Mg2Nb2Ti (I4/mmm)

Mg2Nb2Ti was modelled from Mg2Hf2Ti (I4/mmm) by replacing Hf by Nb.

Method
We optimised the atoms and lattice with plane-wave r2SCAN in our DFT code, keeping the symmetry. For comparison we relaxed it with the hybrid HSE06 (our DFT code), PBEsol (our DFT code) and the machine-learned potential MACE-MPA-0.

Computing times, on virtual CPUs of a shared AMD EPYC server
Method | k-points | One run
r2SCAN (our DFT code) | 12×12×12 | 48 s on 1 CPU
PBEsol (our DFT code) | 12×12×12 | 28 s on 1 CPU
r2SCAN (our DFT code, second run) | 12×12×12 | 40 s on 1 CPU
mBEEF (VASP) | 12×12×12 | not given
HSE06 (our DFT code) | 10×10×10 | 92 s on 8 CPUs
MACE-MPA-0 | n/a | under 1 s on 1 CPU
One run is the wall time to compute the 5-atom cell from scratch, at fixed geometry with those k-points, plus any analysis of its bands, orbitals and charges, which differs between methods.

A machine-learned potential finds that this structure, once disturbed, distorts and gains at least 36 meV per atom. HSE06 tends to make a metal's bands too wide and its moments too large, so a GGA is often nearer to measurement. The density of states is a broadened average over interpolated bands, and can be 20% or more from the value at the Fermi level itself.

Structure
{"space_group": "I4/mmm (No. 139)", "abc_angstrom": [2.82, 2.82, 23.802], "angles": [90, 90, 90], "sites": [["Mg", "4e", 0, 0, 0.1965], ["Ti", "2a", 0, 0, 0], ["Nb", "4e", 0, 0, 0.405]]}

Properties
Property | Method and value
Formation energy (eV/atom) | r2SCAN gives 0.123, HSE06 gives 0.134, PBEsol gives 0.145, MACE-MPA-0 gives 0.113
Volume per atom (Å³) | r2SCAN gives 18.92, HSE06 gives 18.88, PBEsol gives 18.46, MACE-MPA-0 gives 18.96
Density of states at E_F (states/eV per atom) | r2SCAN gives 0.87, HSE06 gives 0.65, PBEsol gives 0.96
Highest phonon at Γ (cm⁻¹) | r2SCAN gives 252, HSE06 gives 253, PBEsol gives 250, MACE-MPA-0 gives 214

It has no band gap in r2SCAN, and the states at the Fermi level are mainly Nb d and Ti d. It has none in HSE06 either.

Stability
At 0 K, r2SCAN finds no imaginary vibration at the zone centre, though MACE-MPA-0 finds it unstable against strain. In r2SCAN it is unstable against its elements.